Relaxed structures: GaS

Sheets with different numbers of (0001) layers were taken from layered GaS, stacked as in the bulk. Each sheet stands free in vacuum, and its atoms and in-plane lattice relaxed.

A sheet of GaS (P-6m2), 1 layer, relaxed in r2SCAN+D3(BJ) (VASP):
4
Lattice="3.5749 0 0 -1.7874 3.0959 0 0 0 17.6534" pbc="T T F"
S 1.787 1.032 6.533
Ga 0 0 7.608
Ga 0 0 10.046
S 1.787 1.032 11.12

A sheet of GaS (P-6m2), 2 layers, relaxed in r2SCAN+D3(BJ) (VASP):
8
Lattice="3.5752 0 0 -1.7876 3.0962 0 0 0 25.3438" pbc="T T F"
S 1.788 1.032 6.497
Ga 0 0 7.571
Ga 0 0 10.007
S 1.788 1.032 11.078
S 0 2.064 14.265
Ga 1.788 1.032 15.337
Ga 1.788 1.032 17.772
S 0 2.064 18.847

A sheet of GaS (P-6m2), 4 layers, relaxed in r2SCAN+D3(BJ) (VASP):
16
Lattice="3.5762 0 0 -1.7881 3.0971 0 0 0 40.7238" pbc="T T F"
S 1.788 1.032 6.44
Ga 0 0 7.515
Ga 0 0 9.949
S 1.788 1.032 11.02
S 0 2.065 14.193
Ga 1.788 1.032 15.264
Ga 1.788 1.032 17.697
S 0 2.065 18.769
S 1.788 1.032 21.955
Ga 0 0 23.027
Ga 0 0 25.46
S 1.788 1.032 26.531
S 0 2.065 29.704
Ga 1.788 1.032 30.774
Ga 1.788 1.032 33.208
S 0 2.065 34.283
